Relaxed structures: LaAg3Sb2

In LaAg3Sb2, every La atom was replaced by Y, Ce or Pr. Each began in the structure of LaAg3Sb2, and the atoms and the lattice relaxed within its symmetry.

LaAg3Sb2 (P-3m1), relaxed in PBEsol (VASP):
{"group": "P-3m1", "cell": {"a": 4.629, "c": 7.336}, "sites": [["Ag", "1b", 0, 0, 0.5], ["Ag", "2d", "1/3", "2/3", 0.3474], ["La", "1a", 0, 0, 0], ["Sb", "2d", "1/3", "2/3", 0.7576]]}

YAg3Sb2 (P-3m1), unstable to distortion according to a learned potential, relaxed in r2SCAN (VASP):
{"group": "P-3m1", "cell": {"a": 4.624, "c": 7.359}, "sites": [["Ag", "1b", 0, 0, 0.5], ["Ag", "2d", "1/3", "2/3", 0.3575], ["Sb", "2d", "1/3", "2/3", 0.7733], ["Y", "1a", 0, 0, 0]]}

CeAg3Sb2 (P-3m1), spin-polarized, relaxed in r2SCAN (VASP):
{"group": "P-3m1", "cell": {"a": 4.656, "c": 7.495}, "sites": [["Ag", "1b", 0, 0, 0.5], ["Ag", "2d", "1/3", "2/3", 0.353], ["Ce", "1a", 0, 0, 0], ["Sb", "2d", "1/3", "2/3", 0.7621]]}

PrAg3Sb2 (P-3m1), spin-polarized, relaxed in r2SCAN (VASP):
{"group": "P-3m1", "cell": {"a": 4.654, "c": 7.567}, "sites": [["Ag", "1b", 0, 0, 0.5], ["Ag", "2d", "1/3", "2/3", 0.3558], ["Pr", "1a", 0, 0, 0], ["Sb", "2d", "1/3", "2/3", 0.7595]]}

YAg3Sb2 (P-3m1), held on the lattice of LaAg3Sb2, relaxed in PBEsol (VASP):
{"group": "P-3m1", "cell": {"a": 4.629, "c": 7.339}, "sites": [["Ag", "1b", 0, 0, 0.5], ["Ag", "2d", "1/3", "2/3", 0.3545], ["Sb", "2d", "1/3", "2/3", 0.7708], ["Y", "1a", 0, 0, 0]]}

YAg3Sb2 (P-3m1), held on the lattice of LaAg3Sb2, relaxed in r2SCAN (VASP):
{"group": "P-3m1", "cell": {"a": 4.683, "c": 7.545}, "sites": [["Ag", "1b", 0, 0, 0.5], ["Ag", "2d", "1/3", "2/3", 0.3632], ["Sb", "2d", "1/3", "2/3", 0.7726], ["Y", "1a", 0, 0, 0]]}
